Crystal record: Mn5Ir (Amm2)

Mn5Ir was derived from Mn5Co (Amm2) by replacing Co by Ni, then replacing Ni by Ir.

The geometry is from r2SCAN (VASP, 500 eV cutoff) under symmetry constraints. Values from PBEsol (VASP) and the machine-learned potential SevenNet-0 follow a separate relaxation.

Computing times, on virtual CPUs of a shared Intel Xeon server
Method | k-points | One run
r2SCAN (VASP) | 14×9×14 | not given
r2SCAN (GPAW) | 14×9×14 | 15 min on 8 CPUs
PBEsol (VASP) | 14×9×14 | not given
r2SCAN-L (VASP) | 14×9×14 | not given
LAK (VASP) | 14×9×14 | not given
SevenNet-0 | n/a | under 1 s on 1 CPU
One run is the wall time to compute the 6-atom cell from scratch, at fixed geometry with those k-points, plus any analysis of its bands, orbitals and charges, which differs between methods.

The properties listed below are for a state with no moment on Mn. The formation energy's elemental references include antiferromagnetic fcc Mn. The density of states is a broadened average over interpolated bands, and can be 20% or more from the value at the Fermi level itself.

data_Mn5Ir
_symmetry_space_group_name_H-M 'Amm2'
_symmetry_Int_Tables_number 38
_cell_length_a 4.011
_cell_length_b 2.556
_cell_length_c 13.04
_cell_angle_alpha 90
_cell_angle_beta 90
_cell_angle_gamma 90
loop_
_atom_site_label
_atom_site_fract_x
_atom_site_fract_y
_atom_site_fract_z
Mn1 0 0 0.0013
Mn2 0 0 0.6622
Mn3 0 0 0.342
Mn4 0.5 0 0.8935
Mn5 0.5 0 0.5514
Ir1 0.5 0 0.2226

Formation energy (eV/atom): r2SCAN gives 0.356, PBEsol gives −0.104, SevenNet-0 gives −0.091
Volume per atom (Å³): r2SCAN gives 11.14, PBEsol gives 11.02, SevenNet-0 gives 11.63
Density of states at E_F (states/eV per atom): r2SCAN gives 1.13, PBEsol gives 1.16

It has no band gap in r2SCAN, and the states at the Fermi level are mainly Mn d.

At 0 K, SevenNet-0 finds almost no stiffness against one strain. In r2SCAN it is unstable against its elements.